Relaxed structures: Cr3HfTi2N6

In Cr3HfTi2N6, one Cr atom in 12 (site 1 of 3) was replaced by Mn or Ni. All runs used one cell of 48 atoms, in which the atoms and the lattice relaxed.

Cr3HfTi2N6 (P3m1), spin-polarized, relaxed in r2SCAN:
{"group": "P3m1", "cell": {"a": 3.033, "c": 14.473}, "sites": [["Cr", "1a", 0, 0, 0.0045], ["Cr", "1a", 0, 0, 0.4968], ["Cr", "1b", "1/3", "2/3", 0.6617], ["Hf", "1c", "2/3", "1/3", 0.8328], ["N", "1a", 0, 0, 0.2511], ["N", "1a", 0, 0, 0.7424], ["N", "1b", "1/3", "2/3", 0.4193], ["N", "1b", "1/3", "2/3", 0.9241], ["N", "1c", "2/3", "1/3", 0.0827], ["N", "1c", "2/3", "1/3", 0.5816], ["Ti", "1b", "1/3", "2/3", 0.1701], ["Ti", "1c", "2/3", "1/3", 0.3328]]}

Cr3HfTi2N6 (P3m1), spin-polarized, relaxed in PBEsol:
{"group": "P3m1", "cell": {"a": 3.018, "c": 14.044}, "sites": [["Cr", "1a", 0, 0, 0.0077], ["Cr", "1a", 0, 0, 0.4944], ["Cr", "1c", "2/3", "1/3", 0.6617], ["Hf", "1b", "1/3", "2/3", 0.8318], ["N", "1a", 0, 0, 0.2516], ["N", "1a", 0, 0, 0.7386], ["N", "1b", "1/3", "2/3", 0.0821], ["N", "1b", "1/3", "2/3", 0.5797], ["N", "1c", "2/3", "1/3", 0.4221], ["N", "1c", "2/3", "1/3", 0.9258], ["Ti", "1b", "1/3", "2/3", 0.3406], ["Ti", "1c", "2/3", "1/3", 0.1638]]}

Cr3HfTi2N6 (P3m1), spin-polarized, relaxed in HSE06:
{"group": "P3m1", "cell": {"a": 3.021, "c": 14.483}, "sites": [["Cr", "1a", 0, 0, 0.6615], ["Cr", "1b", "1/3", "2/3", 0.0055], ["Cr", "1b", "1/3", "2/3", 0.4965], ["Hf", "1c", "2/3", "1/3", 0.8329], ["N", "1a", 0, 0, 0.419], ["N", "1a", 0, 0, 0.9246], ["N", "1b", "1/3", "2/3", 0.2512], ["N", "1b", "1/3", "2/3", 0.7415], ["N", "1c", "2/3", "1/3", 0.0832], ["N", "1c", "2/3", "1/3", 0.5811], ["Ti", "1a", 0, 0, 0.1726], ["Ti", "1c", "2/3", "1/3", 0.3303]]}

Mn substituting for Cr (site 1 of 3) in Cr3HfTi2N6 (P3m1), 1 in 12, spin-polarized, relaxed in r2SCAN:
{"group": "P3m1", "cell": {"a": 6.077, "c": 14.515}, "sites": [["Cr", "1a", 0, 0, 0.5031], ["Cr", "1b", "1/3", "2/3", 0.3386], ["Cr", "3d", 0, 0.5, 0.503], ["Cr", "3d", 0.3329, 0.1665, 0.3387], ["Cr", "3d", 0.5002, 0.0003, 0.9958], ["Hf", "1c", "2/3", "1/3", 0.1708], ["Hf", "3d", 0.1664, 0.3327, 0.1674], ["Mn", "1a", 0, 0, 0.9933], ["N", "1a", 0, 0, 0.2582], ["N", "1a", 0, 0, 0.7482], ["N", "1b", "1/3", "2/3", 0.0765], ["N", "1b", "1/3", "2/3", 0.5803], ["N", "1c", "2/3", "1/3", 0.4188], ["N", "1c", "2/3", "1/3", 0.9173], ["N", "3d", 0.0026, 0.5013, 0.2591], ["N", "3d", 0.1662, 0.3324, 0.4191], ["N", "3d", 0.1727, 0.3454, 0.9133], ["N", "3d", 0.3334, 0.1667, 0.5803], ["N", "3d", 0.3413, 0.1706, 0.08], ["N", "3d", 0.5008, 0.0016, 0.7474], ["Ti", "1b", "1/3", "2/3", 0.8297], ["Ti", "1c", "2/3", "1/3", 0.6658], ["Ti", "3d", 0.1661, 0.3322, 0.6664], ["Ti", "3d", 0.3323, 0.1661, 0.8293]]}

Mn substituting for Cr (site 1 of 3) in Cr3HfTi2N6 (P3m1), 1 in 12, spin-polarized, relaxed in PBEsol:
{"group": "P3m1", "cell": {"a": 6.028, "c": 14.054}, "sites": [["Cr", "1a", 0, 0, 0.5046], ["Cr", "1b", "1/3", "2/3", 0.3377], ["Cr", "3d", 0.0002, 0.5001, 0.5052], ["Cr", "3d", 0.3332, 0.1666, 0.3381], ["Cr", "3d", 0.5001, 0.0001, 0.9932], ["Hf", "1c", "2/3", "1/3", 0.1684], ["Hf", "3d", 0.1666, 0.3331, 0.1676], ["Mn", "1a", 0, 0, 0.9932], ["N", "1a", 0, 0, 0.2611], ["N", "1a", 0, 0, 0.7489], ["N", "1b", "1/3", "2/3", 0.0738], ["N", "1b", "1/3", "2/3", 0.5778], ["N", "1c", "2/3", "1/3", 0.4202], ["N", "1c", "2/3", "1/3", 0.9182], ["N", "3d", 0.0002, 0.5001, 0.7488], ["N", "3d", 0.1664, 0.3328, 0.9185], ["N", "3d", 0.1669, 0.3337, 0.4199], ["N", "3d", 0.333, 0.1665, 0.0735], ["N", "3d", 0.3333, 0.1667, 0.578], ["N", "3d", 0.5002, 0.0003, 0.261], ["Ti", "1b", "1/3", "2/3", 0.833], ["Ti", "1c", "2/3", "1/3", 0.6613], ["Ti", "3d", 0.1669, 0.3338, 0.6598], ["Ti", "3d", 0.3326, 0.1663, 0.8368]]}

Ni substituting for Cr (site 1 of 3) in Cr3HfTi2N6 (P3m1), 1 in 12, spin-polarized, relaxed in r2SCAN:
{"group": "P3m1", "cell": {"a": 6.068, "c": 14.485}, "sites": [["Cr", "1a", 0, 0, 0.5033], ["Cr", "1b", "1/3", "2/3", 0.3379], ["Cr", "3d", 0, 0.5, 0.503], ["Cr", "3d", 0.333, 0.1665, 0.3382], ["Cr", "3d", 0.5, 0, 0.9961], ["Hf", "1c", "2/3", "1/3", 0.1707], ["Hf", "3d", 0.1664, 0.3328, 0.1669], ["N", "1a", 0, 0, 0.2578], ["N", "1a", 0, 0, 0.7488], ["N", "1b", "1/3", "2/3", 0.0759], ["N", "1b", "1/3", "2/3", 0.5806], ["N", "1c", "2/3", "1/3", 0.4187], ["N", "1c", "2/3", "1/3", 0.9177], ["N", "3d", 0.0017, 0.5009, 0.2583], ["N", "3d", 0.1665, 0.333, 0.4187], ["N", "3d", 0.1708, 0.3416, 0.9148], ["N", "3d", 0.3335, 0.1667, 0.5804], ["N", "3d", 0.3382, 0.1691, 0.0784], ["N", "3d", 0.5009, 0.0018, 0.7485], ["Ni", "1a", 0, 0, 0.9929], ["Ti", "1b", "1/3", "2/3", 0.8276], ["Ti", "1c", "2/3", "1/3", 0.6665], ["Ti", "3d", 0.1665, 0.3329, 0.6671], ["Ti", "3d", 0.3321, 0.166, 0.8303]]}

Ni substituting for Cr (site 1 of 3) in Cr3HfTi2N6 (P3m1), 1 in 12, spin-polarized, relaxed in PBEsol:
{"group": "P3m1", "cell": {"a": 6.042, "c": 14.043}, "sites": [["Cr", "1a", 0, 0, 0.505], ["Cr", "1b", "1/3", "2/3", 0.3381], ["Cr", "3d", 0.0001, 0.5001, 0.5053], ["Cr", "3d", 0.3328, 0.1664, 0.3377], ["Cr", "3d", 0.5002, 0.0004, 0.9911], ["Hf", "1c", "2/3", "1/3", 0.1727], ["Hf", "3d", 0.1663, 0.3326, 0.1668], ["N", "1a", 0, 0, 0.2611], ["N", "1a", 0, 0, 0.7487], ["N", "1b", "1/3", "2/3", 0.0737], ["N", "1b", "1/3", "2/3", 0.5776], ["N", "1c", "2/3", "1/3", 0.4206], ["N", "1c", "2/3", "1/3", 0.918], ["N", "3d", 0.0035, 0.5017, 0.2621], ["N", "3d", 0.1661, 0.3322, 0.4207], ["N", "3d", 0.1694, 0.3387, 0.9156], ["N", "3d", 0.3333, 0.1666, 0.5779], ["N", "3d", 0.3433, 0.1717, 0.0767], ["N", "3d", 0.5007, 0.0014, 0.7478], ["Ni", "1a", 0, 0, 0.9982], ["Ti", "1b", "1/3", "2/3", 0.832], ["Ti", "1c", "2/3", "1/3", 0.6603], ["Ti", "3d", 0.1668, 0.3337, 0.6594], ["Ti", "3d", 0.3325, 0.1663, 0.8369]]}

Ni substituting for Cr (site 1 of 3) in Cr3HfTi2N6 (P3m1), 1 in 12, spin-polarized, relaxed in HSE06:
{"group": "P3m1", "cell": {"a": 6.043, "c": 14.501}, "sites": [["Cr", "1a", 0, 0, 0.5036], ["Cr", "1b", "1/3", "2/3", 0.3383], ["Cr", "3d", 0.0001, 0.5, 0.5031], ["Cr", "3d", 0.0001, 0.5001, 0.9952], ["Cr", "3d", 0.3329, 0.1665, 0.3386], ["Hf", "1c", "2/3", "1/3", 0.1703], ["Hf", "3d", 0.1664, 0.3328, 0.1669], ["N", "1a", 0, 0, 0.2588], ["N", "1a", 0, 0, 0.7487], ["N", "1b", "1/3", "2/3", 0.0753], ["N", "1b", "1/3", "2/3", 0.5811], ["N", "1c", "2/3", "1/3", 0.4192], ["N", "1c", "2/3", "1/3", 0.9169], ["N", "3d", 0.0016, 0.5008, 0.2591], ["N", "3d", 0.1665, 0.3331, 0.4193], ["N", "3d", 0.1713, 0.3426, 0.9137], ["N", "3d", 0.3339, 0.1669, 0.581], ["N", "3d", 0.3387, 0.1693, 0.0779], ["N", "3d", 0.5011, 0.0022, 0.7484], ["Ni", "1a", 0, 0, 0.9922], ["Ti", "1b", "1/3", "2/3", 0.8264], ["Ti", "1c", "2/3", "1/3", 0.6676], ["Ti", "3d", 0.1663, 0.3325, 0.669], ["Ti", "3d", 0.3309, 0.1654, 0.8283]]}
